Computed properties of MoPdS4 (P-1)

MoPdS4 was derived from PdSe2 (Pa-3) by replacing 50% of the Pd by Mo in an ordered pattern, then replacing Se by S, then rearranging the Mo and Pd atoms into a pattern of space group P-1.

Structure relaxed by r2SCAN in our DFT code. Also run on that structure: the hybrid HSE06 (our DFT code). Relaxed separately: PBEsol (our DFT code).

Computing times, on virtual CPUs of a shared AMD EPYC server
Method | k-points | One run
r2SCAN (our DFT code) | 6×5×5 | 3 min on 2 CPUs
r2SCAN (VASP) | 6×5×5 | not given
PBEsol (our DFT code) | 6×5×5 | 95 s on 2 CPUs
TM (VASP) | 6×5×5 | not given
r2SCAN (our DFT code, second run) | 6×5×5 | 1.7 min on 2 CPUs
HSE06 (our DFT code) | 6×5×5 | 2.1 min on 16 CPUs
HISS (our DFT code) | 6×5×5 | 2.4 min on 16 CPUs
One run is the wall time to compute the 24-atom cell from scratch, at fixed geometry with those k-points, plus any analysis of its bands, orbitals and charges, which differs between methods.

The formation energy's elemental references include the S8 molecule. HSE06 tends to make a metal's bands too wide and its moments too large, so a GGA is often nearer to measurement. The density of states is a broadened average over interpolated bands, and can be 20% or more from the value at the Fermi level itself.

data_MoPdS4
_symmetry_space_group_name_H-M 'P-1'
_symmetry_Int_Tables_number 2
_cell_length_a 8.212
_cell_length_b 8.26
_cell_length_c 8.27
_cell_angle_alpha 90.25
_cell_angle_beta 119.76
_cell_angle_gamma 119.71
loop_
_atom_site_label
_atom_site_fract_x
_atom_site_fract_y
_atom_site_fract_z
S1 0.1083 0.2958 0.7027
S2 0.11 0.8025 0.1968
S3 0.1261 0.4207 0.3139
S4 0.8819 0.0839 0.2018
S5 0.4041 0.3198 0.2004
S6 0.5967 0.1809 0.2916
S7 0.3761 0.1985 0.5738
S8 0.3927 0.6971 0.0726
Mo1 0.5 0.5 0.5
Mo2 0.5 0 0
Mo3 0.5 0.5 0
Pd1 0.5 0 0.5
Mo4 0 0 0.5
Pd2 0 0.5 0
Pd3 0 0.5 0.5
Pd4 0 0 0

Property | Method and value
Formation energy (eV/atom) | r2SCAN gives −0.400, PBEsol gives −0.435
Volume per atom (Å³) | r2SCAN gives 16.62, PBEsol gives 16.04
Density of states within 0.4 eV of E_F (states/eV per atom) | r2SCAN gives 0.57, HSE06 gives 0.44, PBEsol gives 0.56

It has no band gap in r2SCAN, and the states at the Fermi level are mainly Mo d and S p. It has none in HSE06 or HISS either.

At 0 K, the machine-learned potential MACE-MPA-0 finds no imaginary vibration at the zone centre. In r2SCAN another ordering, of space group P21/c, lies 26 meV/atom lower.